Relaxed structures: In2AlN3

In In2AlN3, one N atom in 18 (site 6 of 6) was replaced by C or O. All runs used one cell of 36 atoms, in which the atoms and the lattice relaxed.

In2AlN3 (P3m1), relaxed in r2SCAN (VASP):
{"group": "P3m1", "cell": {"a": 3.397, "c": 16.626}, "sites": [["Al", "1b", "1/3", "2/3", 0.8472], ["Al", "1c", "2/3", "1/3", 0.9908], ["In", "1b", "1/3", "2/3", 0.1505], ["In", "1b", "1/3", "2/3", 0.506], ["In", "1c", "2/3", "1/3", 0.3282], ["In", "1c", "2/3", "1/3", 0.684], ["N", "1b", "1/3", "2/3", 0.2804], ["N", "1b", "1/3", "2/3", 0.6359], ["N", "1b", "1/3", "2/3", 0.9597], ["N", "1c", "2/3", "1/3", 0.103], ["N", "1c", "2/3", "1/3", 0.4581], ["N", "1c", "2/3", "1/3", 0.8162]]}

C substituting for N (site 6 of 6) in In2AlN3 (P3m1), 1 in 18, relaxed in r2SCAN (VASP):
{"group": "P31m", "cell": {"a": 5.907, "c": 16.547}, "sites": [["Al", "1a", 0, 0, 0.9862], ["Al", "2b", "1/3", "2/3", 0.9896], ["Al", "3c", 0, 0.3395, 0.8469], ["C", "1a", 0, 0, 0.8197], ["In", "1a", 0, 0, 0.3279], ["In", "1a", 0, 0, 0.6866], ["In", "2b", "1/3", "2/3", 0.3273], ["In", "2b", "1/3", "2/3", 0.6857], ["In", "3c", 0, 0.3316, 0.1487], ["In", "3c", 0, 0.3336, 0.5064], ["N", "1a", 0, 0, 0.1009], ["N", "1a", 0, 0, 0.4581], ["N", "2b", "1/3", "2/3", 0.1034], ["N", "2b", "1/3", "2/3", 0.4576], ["N", "2b", "1/3", "2/3", 0.8177], ["N", "3c", 0, 0.333, 0.2797], ["N", "3c", 0, 0.3338, 0.6359], ["N", "3c", 0, 0.338, 0.9617]]}

C substituting for N (site 6 of 6) in In2AlN3 (P3m1), 1 in 18, relaxed in PBEsol (VASP):
{"group": "P31m", "cell": {"a": 5.899, "c": 16.508}, "sites": [["Al", "1a", 0, 0, 0.9855], ["Al", "2b", "1/3", "2/3", 0.9894], ["Al", "3c", 0, 0.3392, 0.8461], ["C", "1a", 0, 0, 0.8195], ["In", "1a", 0, 0, 0.3282], ["In", "1a", 0, 0, 0.6868], ["In", "2b", "1/3", "2/3", 0.3276], ["In", "2b", "1/3", "2/3", 0.6853], ["In", "3c", 0, 0.3314, 0.1492], ["In", "3c", 0, 0.3335, 0.5064], ["N", "1a", 0, 0, 0.1012], ["N", "1a", 0, 0, 0.4582], ["N", "2b", "1/3", "2/3", 0.104], ["N", "2b", "1/3", "2/3", 0.4578], ["N", "2b", "1/3", "2/3", 0.8172], ["N", "3c", 0, 0.3329, 0.2801], ["N", "3c", 0, 0.3335, 0.6359], ["N", "3c", 0, 0.3381, 0.9617]]}

O substituting for N (site 6 of 6) in In2AlN3 (P3m1), 1 in 18, relaxed in r2SCAN (VASP):
{"group": "P31m", "cell": {"a": 5.894, "c": 16.74}, "sites": [["Al", "1a", 0, 0, 0.9924], ["Al", "2b", "1/3", "2/3", 0.9924], ["Al", "3c", 0, 0.3455, 0.8486], ["In", "1a", 0, 0, 0.3287], ["In", "1a", 0, 0, 0.6776], ["In", "2b", "1/3", "2/3", 0.328], ["In", "2b", "1/3", "2/3", 0.6829], ["In", "3c", 0, 0.3332, 0.1518], ["In", "3c", 0, 0.3344, 0.5047], ["N", "1a", 0, 0, 0.1029], ["N", "1a", 0, 0, 0.4582], ["N", "2b", "1/3", "2/3", 0.1028], ["N", "2b", "1/3", "2/3", 0.4572], ["N", "2b", "1/3", "2/3", 0.8167], ["N", "3c", 0, 0.3317, 0.9591], ["N", "3c", 0, 0.3329, 0.28], ["N", "3c", 0, 0.3354, 0.636], ["O", "1a", 0, 0, 0.8193]]}

O substituting for N (site 6 of 6) in In2AlN3 (P3m1), 1 in 18, relaxed in PBEsol (VASP):
{"group": "P31m", "cell": {"a": 5.887, "c": 16.685}, "sites": [["Al", "1a", 0, 0, 0.9923], ["Al", "2b", "1/3", "2/3", 0.9921], ["Al", "3c", 0, 0.3451, 0.8478], ["In", "1a", 0, 0, 0.3288], ["In", "1a", 0, 0, 0.6777], ["In", "2b", "1/3", "2/3", 0.3283], ["In", "2b", "1/3", "2/3", 0.6827], ["In", "3c", 0, 0.3333, 0.1521], ["In", "3c", 0, 0.3343, 0.5048], ["N", "1a", 0, 0, 0.1036], ["N", "1a", 0, 0, 0.4583], ["N", "2b", "1/3", "2/3", 0.1034], ["N", "2b", "1/3", "2/3", 0.4575], ["N", "2b", "1/3", "2/3", 0.8162], ["N", "3c", 0, 0.3316, 0.9592], ["N", "3c", 0, 0.3331, 0.2804], ["N", "3c", 0, 0.3353, 0.6359], ["O", "1a", 0, 0, 0.8186]]}
